Relaxed structures: MgZn2O3

In MgZn2O3, every Zn atom was replaced by Co, Cu, Cd or Sn. Each began in the structure of MgZn2O3, and the atoms and the lattice relaxed within its symmetry.

MgCo2O3 (P3m1), spin-polarized, relaxed in PBE (VASP):
{"group": "P3m1", "cell": {"a": 3.259, "c": 15.586}, "sites": [["Co", "1b", "1/3", "2/3", 0.6677], ["Co", "1c", "2/3", "1/3", 0.167], ["Co", "1c", "2/3", "1/3", 0.5025], ["Co", "1c", "2/3", "1/3", 0.8323], ["Mg", "1b", "1/3", "2/3", 0.331], ["Mg", "1b", "1/3", "2/3", 0.997], ["O", "1b", "1/3", "2/3", 0.1257], ["O", "1b", "1/3", "2/3", 0.4595], ["O", "1b", "1/3", "2/3", 0.7947], ["O", "1c", "2/3", "1/3", 0.2944], ["O", "1c", "2/3", "1/3", 0.6282], ["O", "1c", "2/3", "1/3", 0.9606]]}

MgCu2O3 (P3m1), spin-polarized, relaxed in PBE (VASP):
{"group": "P3m1", "cell": {"a": 3.244, "c": 15.652}, "sites": [["Cu", "1b", "1/3", "2/3", 0.6667], ["Cu", "1c", "2/3", "1/3", 0.1654], ["Cu", "1c", "2/3", "1/3", 0.4978], ["Cu", "1c", "2/3", "1/3", 0.8343], ["Mg", "1b", "1/3", "2/3", 0.3306], ["Mg", "1b", "1/3", "2/3", 0.9987], ["O", "1b", "1/3", "2/3", 0.1282], ["O", "1b", "1/3", "2/3", 0.4612], ["O", "1b", "1/3", "2/3", 0.7919], ["O", "1c", "2/3", "1/3", 0.2965], ["O", "1c", "2/3", "1/3", 0.6265], ["O", "1c", "2/3", "1/3", 0.9628]]}

MgCd2O3 (P3m1), relaxed in PBE (VASP):
{"group": "P3m1", "cell": {"a": 3.515, "c": 17.306}, "sites": [["Cd", "1b", "1/3", "2/3", 0.6685], ["Cd", "1c", "2/3", "1/3", 0.1689], ["Cd", "1c", "2/3", "1/3", 0.4911], ["Cd", "1c", "2/3", "1/3", 0.8463], ["Mg", "1b", "1/3", "2/3", 0.0058], ["Mg", "1b", "1/3", "2/3", 0.3283], ["O", "1b", "1/3", "2/3", 0.1194], ["O", "1b", "1/3", "2/3", 0.442], ["O", "1b", "1/3", "2/3", 0.797], ["O", "1c", "2/3", "1/3", 0.2982], ["O", "1c", "2/3", "1/3", 0.6195], ["O", "1c", "2/3", "1/3", 0.9757]]}

MgSn2O3 (P3m1), unstable to distortion according to a learned potential, relaxed in PBE (VASP):
{"group": "P3m1", "cell": {"a": 3.381, "c": 22.081}, "sites": [["Mg", "1b", "1/3", "2/3", 0.0166], ["Mg", "1b", "1/3", "2/3", 0.3226], ["O", "1b", "1/3", "2/3", 0.114], ["O", "1b", "1/3", "2/3", 0.4199], ["O", "1b", "1/3", "2/3", 0.8078], ["O", "1c", "2/3", "1/3", 0.0069], ["O", "1c", "2/3", "1/3", 0.3129], ["O", "1c", "2/3", "1/3", 0.6141], ["Sn", "1b", "1/3", "2/3", 0.662], ["Sn", "1c", "2/3", "1/3", 0.161], ["Sn", "1c", "2/3", "1/3", 0.4669], ["Sn", "1c", "2/3", "1/3", 0.8558]]}

MgSn2O3 (P3m1), held on the lattice of MgZn2O3, relaxed in PBE (VASP):
{"group": "P3m1", "cell": {"a": 3.295, "c": 15.729}, "sites": [["Mg", "1b", "1/3", "2/3", 0.0003], ["Mg", "1b", "1/3", "2/3", 0.3067], ["O", "1b", "1/3", "2/3", 0.1206], ["O", "1b", "1/3", "2/3", 0.4343], ["O", "1b", "1/3", "2/3", 0.7966], ["O", "1c", "2/3", "1/3", 0.021], ["O", "1c", "2/3", "1/3", 0.3293], ["O", "1c", "2/3", "1/3", 0.589], ["Sn", "1b", "1/3", "2/3", 0.6655], ["Sn", "1c", "2/3", "1/3", 0.1657], ["Sn", "1c", "2/3", "1/3", 0.4653], ["Sn", "1c", "2/3", "1/3", 0.8663]]}
